Relaxed structures: IrCo5Ni

The Ni and Ir atoms of IrCo5Ni were arranged in different patterns on the sites that they share. All patterns used one cell of 14 atoms with 4 of these sites, and the atoms and the lattice relaxed.

IrCo5Ni (Cmcm), spin-polarized, relaxed in r2SCAN (doubtful):
{"group": "Cmcm", "cell": {"a": 3.573, "b": 24.71, "c": 3.602}, "sites": [["Co", "4c", 0, 0.1131, 0.25], ["Co", "4c", 0, 0.1815, 0.75], ["Co", "4c", 0, 0.2503, 0.25], ["Co", "4c", 0, 0.3194, 0.75], ["Co", "4c", 0, 0.3885, 0.25], ["Ir", "4c", 0, 0.0386, 0.75], ["Ni", "4c", 0, 0.4601, 0.75]]}

IrCo5Ni (Cmmm), spin-polarized, relaxed in r2SCAN (doubtful):
{"group": "Cmmm", "cell": {"a": 3.593, "b": 24.728, "c": 3.58}, "sites": [["Co", "2a", 0, 0, 0], ["Co", "2c", 0, 0.5, 0.5], ["Co", "4i", 0, 0.137, 0], ["Co", "4i", 0, 0.4313, 0], ["Co", "4j", 0, 0.0693, 0.5], ["Co", "4j", 0, 0.3615, 0.5], ["Ir", "4i", 0, 0.2886, 0], ["Ni", "4j", 0, 0.2101, 0.5]]}
